Crystal record: Pb3SnSTe3 (R3m)

Pb3SnSTe3 was built from Pb3CdSTe3 (R3m; itself made from PbTe by substitution) by replacing Cd by Sn.

How was it computed?
We optimised the atoms and lattice with plane-wave r2SCAN in our DFT code, keeping the symmetry. For comparison we relaxed it with the hybrid HSE06 (our DFT code) and PBEsol (our DFT code).

Computing times, on virtual CPUs of a shared AMD EPYC server
Method | k-points | One run
r2SCAN (our DFT code) | 7×7×7 | 1.8 min on 1 CPU
PBEsol (our DFT code) | 7×7×7 | 74 s on 1 CPU
MS2 (VASP) | 7×7×7 | not given
mTASK (VASP) | 7×7×7 | not given
PBE0 (our DFT code) | 4×4×4 | 91 s on 2 CPUs
HSE06 (our DFT code) | 4×4×4 | 76 s on 2 CPUs
One run is the wall time to compute the 8-atom cell from scratch, at fixed geometry with those k-points, plus any analysis of its bands, orbitals and charges, which differs between methods. Semilocal runs correct the energies, forces and stresses of PBE0 (our DFT code) and HSE06 (our DFT code) for a coarse k-mesh, and a single run's time leaves them out.

Spin-orbit coupling is left out of the properties listed below, though the crystal holds Pb and Te. The formation energy's elemental references include the S8 molecule. The HSE06 k-mesh is coarse, which can put its gap about 0.05 eV off. A review of the runs doubts the band gap from PBE0 (our DFT code), as this method may have relaxed the cell to another structure than the given one.

Where are the atoms?
The crystal is trigonal (R3m). Its primitive cell in POSCAR format:
Pb3SnSTe3
1.0
-4.4923 0 0
2.2461 -3.8904 0
2.2461 1.2968 14.6583
S Sn Te Pb
1 1 3 3
Direct
0.9981 0.999 0.9971
0.7546 0.8773 0.6318
0.5036 0.2518 0.7555
0.0034 0.5017 0.5051
0.4926 0.7463 0.2389
0.2609 0.6304 0.8913
0.2488 0.1244 0.3732
0.7381 0.3691 0.1072

What is known of its stability?
The polar vibrations of monochalcogenides of Ge, Sn or Pb are sensitive to the pseudopotential, the basis and, with a narrow gap or none, the k-mesh. Under one functional, two programs can differ on them by tens of cm⁻¹, and even on whether the cell is stable, so a difference between methods needn't come from the functional. At 0 K, r2SCAN finds a vibration that is very soft or unstable, though PBEsol finds no imaginary vibration at the zone centre.

What does the calculation predict?
Method | Band gap (eV) | Formation energy (eV/atom) | Volume per atom (Å³) | Bulk modulus (GPa)
r2SCAN | 0.61 | −0.477 | 32.02 | n/a
HSE06 | 0.71 | −0.428 | 31.81 | n/a
PBEsol | 0.24 | −0.387 | 30.74 | 49

In r2SCAN the gap is indirect. PBE0 typically makes a semiconductor's gap 0.5 eV too wide. The hybrid PBE0 in our DFT code disagrees on the band gap, giving 1.34 eV. mTASK in the program VASP disagrees on the band gap, giving 1.17 eV.